Relaxed structures: GeO2

In GeO2, one Ge atom in 8 was replaced by P or Co. All runs used one cell of 24 atoms, in which the atoms and the lattice relaxed.

P substituting for Ge in GeO2 (Pbcn), 1 in 8, relaxed in r2SCAN:
24
Lattice="-4.3762 0 -4.8302 4.2736 0 -4.7377 4.3249 -5.3243 0.0463" pbc="T T T"
Ge 2.073 -3.461 -8.349
Ge -0.094 -0.825 -8.342
O 3.083 -2.024 -7.541
O 3.327 -4.712 -7.363
O 1.085 -3.24 -6.766
O 0.899 -0.553 -6.733
P 4.261 -4.527 -5.934
Ge 2.122 -1.806 -5.95
O 3.204 -3.379 -5.209
O -1.213 -3.24 -5.194
O -1.028 -0.553 -5.226
O 3.262 -0.589 -5.087
O 5.195 -4.712 -4.504
O 0.951 -4.722 -4.394
O 1.144 -2.087 -4.38
O 5.439 -2.024 -4.326
Ge 2.124 -3.548 -3.565
Ge -0.035 -0.825 -3.618
O 3.297 -4.722 -2.735
O 3.104 -2.087 -2.749
O 0.986 -0.589 -2.043
O 1.044 -3.379 -1.92
Ge 2.126 -1.806 -1.18
Ge 4.312 -4.48 -1.15

P substituting for Ge in GeO2 (Pbcn), 1 in 8, relaxed in PBEsol:
24
Lattice="-4.3882 0 -4.8469 4.2875 0 -4.756 4.3378 -5.3431 0.0454" pbc="T T T"
Ge 2.081 -3.478 -8.38
Ge -0.094 -0.83 -8.371
O 3.095 -2.037 -7.57
O 3.33 -4.729 -7.393
O 1.086 -3.245 -6.799
O 0.901 -0.54 -6.756
P 4.275 -4.544 -5.956
Ge 2.133 -1.812 -5.972
O 3.22 -3.388 -5.231
O -1.212 -3.245 -5.204
O -1.027 -0.54 -5.247
O 3.269 -0.584 -5.102
O 5.22 -4.729 -4.519
O 0.958 -4.749 -4.415
O 1.145 -2.103 -4.402
O 5.455 -2.037 -4.343
Ge 2.131 -3.566 -3.578
Ge -0.032 -0.83 -3.633
O 3.117 -2.103 -2.755
O 3.304 -4.749 -2.741
O 0.993 -0.584 -2.055
O 1.043 -3.388 -1.926
Ge 4.325 -4.495 -1.155
Ge 2.129 -1.812 -1.185

Co substituting for Ge in GeO2 (Pbcn), 1 in 8, spin-polarized, relaxed in r2SCAN:
24
Lattice="-4.3131 0 -4.7756 4.3303 0 -4.7909 4.3217 -5.3544 -0.0077" pbc="T T T"
Ge 2.176 -3.524 -8.374
Ge 0.029 -0.85 -8.366
O 3.334 -4.757 -7.59
O 3.185 -2.087 -7.554
O 1.178 -3.302 -6.79
O 1.037 -0.631 -6.821
Co 4.332 -4.472 -5.987
Ge 2.157 -1.824 -5.988
O -1.157 -3.302 -5.168
O 3.136 -3.264 -5.162
O 3.33 -0.611 -5.174
O -1.016 -0.631 -5.137
O 5.331 -4.757 -4.383
O 1.005 -4.737 -4.394
O 1.151 -2.057 -4.405
O 5.48 -2.087 -4.419
Ge 2.167 -3.498 -3.591
Ge -0.007 -0.85 -3.592
O 3.33 -4.737 -2.788
O 3.184 -2.057 -2.777
O 1.198 -3.264 -2.021
O 1.004 -0.611 -2.008
Ge 4.324 -4.52 -1.203
Ge 2.178 -1.824 -1.194

Co substituting for Ge in GeO2 (Pbcn), 1 in 8, spin-polarized, relaxed in PBEsol (doubtful):
24
Lattice="-4.312 0 -4.8157 4.2765 0 -4.7835 4.2943 -5.3281 0.0161" pbc="T T T"
Ge 2.116 -3.505 -8.391
Ge -0.04 -0.82 -8.385
O 3.268 -4.728 -7.561
O 3.118 -2.051 -7.578
O 1.123 -3.253 -6.812
O 0.968 -0.578 -6.801
Co 4.272 -4.542 -5.983
Ge 2.143 -1.832 -5.986
O -1.167 -3.253 -5.187
O 3.144 -3.286 -5.176
O -1.013 -0.578 -5.198
O 3.274 -0.594 -5.158
O 0.988 -4.731 -4.427
O 5.276 -4.728 -4.406
O 1.133 -2.072 -4.419
O 5.426 -2.051 -4.388
Ge 2.134 -3.513 -3.592
Ge -0.005 -0.82 -3.614
O 3.279 -4.731 -2.757
O 3.135 -2.072 -2.764
O 1.123 -3.286 -2.008
O 0.994 -0.594 -2.025
Ge 4.29 -4.487 -1.184
Ge 2.124 -1.832 -1.198
